Relaxed structures: NdSb

In NdSb, every Nd atom was replaced by Y, La or Gd. Each began in the structure of NdSb, and the atoms and the lattice relaxed within its symmetry.

NdSb (I4/mmm), spin-polarized, relaxed in PBEsol (VASP):
{"group": "I4/mmm", "cell": {"a": 4.467, "c": 6.304}, "sites": [["Nd", "2a", 0, 0, 0], ["Sb", "2b", 0, 0, 0.5]]}

NdSb (I4/mmm), spin-polarized, relaxed in r2SCAN (VASP):
{"group": "I4/mmm", "cell": {"a": 4.541, "c": 6.41}, "sites": [["Nd", "2a", 0, 0, 0], ["Sb", "2b", 0, 0, 0.5]]}

GdSb (I4/mmm), spin-polarized, relaxed in PBEsol (VASP):
{"group": "I4/mmm", "cell": {"a": 4.363, "c": 6.173}, "sites": [["Gd", "2a", 0, 0, 0], ["Sb", "2b", 0, 0, 0.5]]}

GdSb (started in I4/mmm), spin-polarized, relaxed in r2SCAN (VASP):
{"group": "Fm-3m", "cell": {"a": 6.266}, "sites": [["Gd", "4a", 0, 0, 0], ["Sb", "4b", 0, 0, 0.5]]}

LaSb (I4/mmm), held on the lattice of NdSb, relaxed in PBEsol (VASP):
{"group": "I4/mmm", "cell": {"a": 4.467, "c": 6.304}, "sites": [["La", "2a", 0, 0, 0], ["Sb", "2b", 0, 0, 0.5]]}

LaSb (I4/mmm), held on the lattice of NdSb, relaxed in r2SCAN (VASP):
{"group": "I4/mmm", "cell": {"a": 4.542, "c": 6.412}, "sites": [["La", "2a", 0, 0, 0], ["Sb", "2b", 0, 0, 0.5]]}
